Relaxed structures: Li2La2Si2Ge

In Li2La2Si2Ge, every Ge atom was replaced by Ga, Sn or Pb. Each began in the structure of Li2La2Si2Ge, and the atoms and the lattice relaxed within its symmetry.

Li2La2PbSi2 (Cmc21), held on the lattice of Li2La2Si2Ge, relaxed in PBEsol (VASP):
{"group": "Cmc2_1", "cell": {"a": 4.475, "b": 18.703, "c": 6.877}, "sites": [["La", "4a", 0, 0.3362, 0.7391], ["La", "4a", 0, 0.4474, 0.2682], ["Li", "4a", 0, 0.1907, 0.9302], ["Li", "4a", 0, 0.1967, 0.5572], ["Pb", "4a", 0, 0.0659, 0.4462], ["Si", "4a", 0, 0.0672, 0.065], ["Si", "4a", 0, 0.2803, 0.2442]]}
